Relaxed structures: Ta6Nb5

Films of Ta6Nb5 with (100) faces were cut to different thicknesses. Each has the bulk's composition, and bare surfaces. Indices refer to the conventional cell of the ordered crystal (C2/m). On the cubic axes of the simpler crystal in which Nb and Ta aren't told apart, (100) is of the type {611}. The in-plane lattice was held at the bulk's, and all atoms relaxed.

The (100) surface of Ta6Nb5 (C2/m), 5.9 Å film, relaxed in r2SCAN:
11
Lattice="7.1756 0 0 0 4.6834 0 0 0 18.2976" pbc="T T F"
Nb 0.498 0 6.629
Ta 5.719 2.342 7.173
Nb 3.351 0 7.683
Ta 1.15 2.342 8.067
Ta 6.041 0 8.658
Nb 3.774 2.342 9.149
Ta 1.507 0 9.64
Ta 6.399 2.342 10.23
Nb 4.197 0 10.615
Ta 1.829 2.342 11.125
Nb 7.05 0 11.669

The (100) surface of Ta6Nb5 (C2/m), 5.9 Å film, relaxed in PBEsol:
11
Lattice="7.1286 0 0 0 4.6362 0 0 0 18.2976" pbc="T T F"
Nb 0.492 0 6.655
Ta 5.677 2.318 7.177
Nb 3.321 0 7.669
Ta 1.146 2.318 8.072
Ta 5.992 0 8.672
Nb 3.749 2.318 9.149
Ta 1.506 0 9.625
Ta 6.352 2.318 10.225
Nb 4.178 0 10.628
Ta 1.821 2.318 11.121
Nb 7.007 0 11.642

The (100) surface of Ta6Nb5 (C2/m), 11.7 Å film, relaxed in r2SCAN:
22
Lattice="7.1756 0 0 0 4.6834 0 0 0 24.1595" pbc="T T F"
Nb 0.583 0 6.662
Ta 5.649 2.342 7.201
Nb 3.264 0 7.552
Ta 1.107 2.342 8.059
Ta 5.997 0 8.596
Nb 3.736 2.342 9.093
Ta 1.487 0 9.639
Ta 6.396 2.342 10.192
Nb 4.144 0 10.737
Ta 1.892 2.342 11.284
Nb 6.802 0 11.794
Nb 4.52 2.342 12.366
Ta 2.255 0 12.876
Nb 0.003 2.342 13.422
Ta 4.926 0 13.968
Ta 2.659 2.342 14.521
Nb 0.411 0 15.066
Ta 5.326 2.342 15.564
Ta 3.039 0 16.1
Nb 0.883 2.342 16.607
Ta 5.673 0 16.959
Nb 3.563 2.342 17.497

The (100) surface of Ta6Nb5 (C2/m), 11.7 Å film, relaxed in PBEsol:
22
Lattice="7.1286 0 0 0 4.6362 0 0 0 24.1595" pbc="T T F"
Nb 0.6 0 6.706
Ta 5.626 2.318 7.222
Nb 3.256 0 7.584
Ta 1.117 2.318 8.089
Ta 5.97 0 8.63
Nb 3.726 2.318 9.119
Ta 1.493 0 9.659
Ta 6.369 2.318 10.21
Nb 4.13 0 10.744
Ta 1.892 2.318 11.291
Nb 6.759 0 11.806
Nb 4.49 2.318 12.354
Ta 2.228 0 12.868
Nb 7.118 2.318 13.415
Ta 4.879 0 13.95
Ta 2.627 2.318 14.5
Nb 0.393 0 15.041
Ta 5.278 2.318 15.53
Ta 3.002 0 16.071
Nb 0.863 2.318 16.576
Ta 5.622 0 16.938
Nb 3.519 2.318 17.453

The (100) surface of Ta6Nb5 (C2/m), 17.6 Å film, relaxed in r2SCAN:
33
Lattice="7.1756 0 0 0 4.6834 0 0 0 30.0213" pbc="T T F"
Nb 0.666 0 6.649
Ta 5.738 2.342 7.181
Nb 3.344 0 7.539
Ta 1.184 2.342 8.051
Ta 6.066 0 8.571
Nb 3.808 2.342 9.058
Ta 1.547 0 9.62
Ta 6.449 2.342 10.16
Nb 4.212 0 10.697
Ta 1.951 2.342 11.254
Nb 6.848 0 11.81
Nb 4.572 2.342 12.366
Ta 2.292 0 12.832
Nb 7.169 2.342 13.37
Ta 4.912 0 13.954
Ta 2.65 2.342 14.436
Nb 0.373 0 15.011
Ta 5.271 2.342 15.585
Ta 3.009 0 16.067
Nb 0.752 2.342 16.651
Ta 5.629 0 17.189
Nb 3.349 2.342 17.655
Nb 1.072 0 18.212
Ta 5.969 2.342 18.767
Nb 3.708 0 19.324
Ta 1.472 2.342 19.861
Ta 6.374 0 20.402
Nb 4.113 2.342 20.964
Ta 1.855 0 21.45
Ta 6.737 2.342 21.97
Nb 4.577 0 22.482
Ta 2.183 2.342 22.84
Nb 0.079 0 23.372

The (100) surface of Ta6Nb5 (C2/m), 17.6 Å film, relaxed in PBEsol:
33
Lattice="7.1286 0 0 0 4.6362 0 0 0 30.0213" pbc="T T F"
Nb 0.653 0 6.714
Ta 5.687 2.318 7.224
Nb 3.31 0 7.596
Ta 1.164 2.318 8.103
Ta 6.011 0 8.628
Nb 3.771 2.318 9.102
Ta 1.524 0 9.661
Ta 6.397 2.318 10.203
Nb 4.173 0 10.728
Ta 1.932 2.318 11.282
Nb 6.796 0 11.837
Nb 4.535 2.318 12.379
Ta 2.268 0 12.851
Nb 7.121 2.318 13.386
Ta 4.876 0 13.953
Ta 2.629 2.318 14.448
Nb 0.37 0 15.011
Ta 5.24 2.318 15.573
Ta 2.992 0 16.068
Nb 0.748 2.318 16.635
Ta 5.6 0 17.17
Nb 3.334 2.318 17.642
Nb 1.073 0 18.184
Ta 5.937 2.318 18.739
Nb 3.696 0 19.293
Ta 1.472 2.318 19.818
Ta 6.345 0 20.36
Nb 4.098 2.318 20.919
Ta 1.858 0 21.394
Ta 6.705 2.318 21.919
Nb 4.559 0 22.426
Ta 2.182 2.318 22.798
Nb 0.088 0 23.307
